Computed properties of LaPdBi2 (P4/nmm)

The starting structure is a calculated one from the Alexandria database (agm002234541).

Structure relaxed by r2SCAN in our DFT code. Also run on that structure: the hybrid HSE06 (our DFT code). Relaxed separately: PBEsol (our DFT code) and the machine-learned potential PET-OMat-S.

Computing times, on virtual CPUs of a shared AMD EPYC server
Method | k-points | One run
r2SCAN (our DFT code) | 8×8×4 | 87 s on 1 CPU
r2SCAN (VASP) | 8×8×4 | not given
PBEsol (our DFT code) | 8×8×4 | 50 s on 1 CPU
SCAN+rVV10 (VASP) | 8×8×4 | not given
r2SCAN+SOC (our DFT code) | 8×8×4 | 2.1 min on 4 CPUs
HSE06 (our DFT code) | 8×8×4 | 2.5 min on 8 CPUs
PET-OMat-S | n/a | under 1 s on 1 CPU
One run is the wall time to compute the 8-atom cell from scratch, at fixed geometry with those k-points, plus any analysis of its bands, orbitals and charges, which differs between methods.

HSE06 tends to make a metal's bands too wide and its moments too large, so a GGA is often nearer to measurement. The density of states is a broadened average over interpolated bands, and can be 20% or more from the value at the Fermi level itself.

The crystal is tetragonal, P4/nmm (No. 129, origin choice 1), with a = 4.698 Å, c = 10.012 Å. Its sites are Pd 2a (0, 0, 0); La 2c (1/2, 0, 0.2363); Bi 2b (0, 0, 1/2), 2c (0, 1/2, 0.1510).

At 0 K, PBEsol finds a vibration that is very soft or unstable.

Property | r2SCAN | HSE06 | PBEsol | PET-OMat-S
Formation energy (eV/atom) | −0.806 | n/a | −0.753 | −0.711
Volume per atom (Å³) | 27.62 | n/a | 26.36 | 27.71
Density of states at E_F (states/eV per atom) | 0.62 | 0.51 | 0.64 | n/a
Highest phonon at Γ (cm⁻¹) | n/a | n/a | 138 | 125

It has no band gap in r2SCAN. It has none in HSE06 either.